Computed properties of BaCuZrO4 (I4mm)

The starting structure is that of La2CuO4 (I4/mmm), with La replaced by equal parts of Ba and Zr in one ordered arrangement.

How was it computed?
VASP relaxed the cell in PBEsol, with PBE PAW potentials (O, Cu, Zr_sv, Ba_sv), a 520 eV cutoff, Gaussian smearing of 0.1 eV. A copy was also relaxed with the machine-learned potential MACE-MPA-0.

Computing times, on virtual CPUs of a shared server
Method | k-points | One run
PBEsol (VASP) | 10×10×10 | 3.5 min on 1 CPU
r2SCAN (VASP) | 10×10×10 | 5.5 min on 4 CPUs
MACE-MPA-0 | n/a | under 1 s on 1 CPU
One run is the wall time to compute the 7-atom cell from scratch, at fixed geometry with those k-points, plus any analysis of its bands, orbitals and charges, which differs between methods.

A machine-learned potential finds that this structure, once disturbed, distorts and gains at least 69 meV per atom. The density of states is a broadened average over interpolated bands, and can be 20% or more from the value at the Fermi level itself. The orbitals' densities at the program's own Fermi level add up to more than the PBEsol density of states. Two such values in three are over 10% too low, and some by half. The k-mesh alone can make changes of about 3% in the density of states, so its trend here is hardly resolved.

What does the calculation predict?
Property | Method and value
Formation energy (eV/atom) | PBEsol gives −2.361, MACE-MPA-0 gives −2.370
Volume per atom (Å³) | PBEsol gives 13.30, MACE-MPA-0 gives 14.01
Density of states at E_F (states/eV per atom) | PBEsol gives 0.10

It has no band gap in PBEsol, and the states at the Fermi level are mainly Cu d and O p.

What is known of its stability?
At 0 K, MACE-MPA-0 finds it unstable, with imaginary vibration at the zone centre (down to 82i cm⁻¹).

Where are the atoms?
data_BaCuZrO4
_symmetry_space_group_name_H-M 'I4mm'
_symmetry_Int_Tables_number 107
_cell_length_a 3.796
_cell_length_b 3.796
_cell_length_c 12.916
_cell_angle_alpha 90
_cell_angle_beta 90
_cell_angle_gamma 90
loop_
_atom_site_label
_atom_site_fract_x
_atom_site_fract_y
_atom_site_fract_z
O1 0 0.5 0.4794
O2 0 0.5 0.2808
Cu1 0 0 0.9804
Zr1 0 0 0.3531
Ba1 0 0 0.6463